Relaxed structures: MoSTe

In a sheet of MoSTe, one Te atom in 12 was replaced by Sb or Bi. All runs used one cell of 36 atoms, in which the atoms and the in-plane lattice relaxed.

Sb substituting for Te in a sheet of MoSTe, 1 in 12, relaxed in PBEsol (VASP):
36
Lattice="0 11.5119 0 -9.9696 -5.756 0 0 0 16.3941" pbc="T T F"
Te -6.672 -3.837 6.525
Te -8.321 -0.981 6.525
Te -4.993 -0.964 6.518
Te -1.649 -0.937 6.525
Te -6.646 1.919 6.518
Te -3.298 1.919 6.525
Sb 0 1.919 6.453
Te -8.321 4.819 6.525
Te -4.976 4.792 6.518
Te -1.649 4.775 6.525
Te -3.323 7.675 6.518
Te 0 7.684 6.518
Mo -8.312 -2.88 8.445
Mo -6.651 0 8.42
Mo -3.338 -0.008 8.421
Mo 0 0.005 8.445
Mo -8.306 2.882 8.42
Mo -4.982 2.874 8.42
Mo -1.657 2.875 8.445
Mo -6.632 5.748 8.421
Mo -3.319 5.756 8.42
Mo 0 5.773 8.421
Mo -4.987 8.63 8.42
Mo -1.664 8.638 8.42
S -4.997 -0.966 9.871
S -1.676 -0.959 9.87
S -8.315 -0.947 9.87
S -6.646 1.919 9.869
S -3.331 1.906 9.87
S 0 1.919 9.877
S -8.293 4.797 9.87
S -4.973 4.79 9.871
S -1.654 4.809 9.87
S -6.639 7.662 9.87
S -3.323 7.675 9.869
S 0 7.689 9.871

Sb substituting for Te in a sheet of MoSTe, 1 in 12, relaxed in r2SCAN (VASP):
36
Lattice="0 11.7016 0 -10.1339 -5.8508 0 0 0 16.3941" pbc="T T F"
Te -6.783 -3.901 6.537
Te -8.459 -0.998 6.537
Te -5.077 -0.981 6.527
Te -1.676 -0.951 6.537
Te -3.351 1.949 6.537
Te -6.756 1.95 6.528
Sb 0 1.95 6.478
Te -8.458 4.9 6.537
Te -5.057 4.87 6.527
Te -1.675 4.853 6.537
Te -3.378 7.801 6.528
Te 0 7.812 6.527
Mo -8.446 -2.926 8.447
Mo -6.761 0 8.416
Mo -3.395 -0.01 8.417
Mo 0 0.001 8.447
Mo -8.443 2.93 8.416
Mo -5.064 2.921 8.416
Mo -1.688 2.925 8.447
Mo -6.739 5.841 8.417
Mo -3.373 5.85 8.416
Mo 0 5.87 8.417
Mo -5.07 8.772 8.416
Mo -1.691 8.781 8.416
S -8.453 -0.958 9.861
S -5.081 -0.983 9.862
S -1.708 -0.977 9.861
S -3.389 1.935 9.861
S -6.756 1.95 9.859
S 0 1.95 9.864
S -8.426 4.874 9.861
S -5.053 4.868 9.862
S -1.681 4.893 9.861
S -6.745 7.785 9.861
S -3.378 7.801 9.859
S 0 7.817 9.862

Bi substituting for Te in a sheet of MoSTe, 1 in 12, relaxed in PBEsol (VASP):
36
Lattice="0 11.5121 0 -9.9698 -5.7561 0 0 0 16.3941" pbc="T T F"
Bi 0 1.919 6.311
Te -6.659 -3.838 6.527
Te -8.315 -0.97 6.527
Te -4.992 -0.964 6.526
Te -1.656 -0.948 6.527
Te -6.647 1.919 6.526
Te -3.31 1.918 6.527
Te -8.314 4.808 6.527
Te -4.978 4.792 6.526
Te -1.655 4.786 6.527
Te -3.323 7.675 6.526
Te 0 7.683 6.526
Mo -8.312 -2.88 8.437
Mo -6.648 0.001 8.427
Mo -3.333 -0.006 8.424
Mo 0 0.004 8.437
Mo -8.307 2.879 8.427
Mo -4.985 2.876 8.427
Mo -1.658 2.876 8.437
Mo -6.637 5.75 8.424
Mo -3.322 5.757 8.427
Mo 0 5.768 8.424
Mo -4.985 8.632 8.427
Mo -1.663 8.635 8.427
S -8.313 -0.956 9.874
S -4.992 -0.964 9.88
S -1.667 -0.957 9.874
S -6.647 1.919 9.881
S -3.324 1.913 9.874
S 0 1.919 9.863
S -8.303 4.799 9.874
S -4.978 4.793 9.88
S -1.657 4.8 9.874
S -6.646 7.669 9.874
S -3.323 7.675 9.881
S 0 7.683 9.88

Bi substituting for Te in a sheet of MoSTe, 1 in 12, relaxed in r2SCAN (VASP):
36
Lattice="0 11.7191 0 -10.149 -5.8595 0 0 0 16.3941" pbc="T T F"
Bi 0 1.953 6.361
Te -6.781 -3.908 6.542
Te -8.467 -0.988 6.542
Te -5.086 -0.983 6.536
Te -1.686 -0.963 6.542
Te -6.766 1.953 6.536
Te -3.368 1.951 6.542
Te -8.463 4.897 6.542
Te -5.063 4.876 6.536
Te -1.682 4.871 6.542
Te -3.383 7.813 6.536
Te 0 7.826 6.536
Mo -8.446 -2.923 8.445
Mo -6.768 0.003 8.423
Mo -3.402 -0.011 8.421
Mo -8.454 2.93 8.423
Mo -5.076 2.927 8.423
Mo -1.703 2.937 8.445
Mo -6.747 5.848 8.421
Mo -3.381 5.862 8.423
Mo 0 5.882 8.421
Mo -5.073 8.786 8.423
Mo -1.695 8.79 8.423
Mo 0 11.705 8.445
S 0 1.953 9.829
S -8.464 -0.96 9.861
S -5.087 -0.984 9.868
S -1.709 -0.979 9.861
S -3.394 1.939 9.861
S -6.766 1.953 9.868
S -8.44 4.88 9.861
S -5.062 4.876 9.868
S -1.685 4.9 9.861
S -6.755 7.799 9.861
S -3.383 7.813 9.868
S 0 7.827 9.868
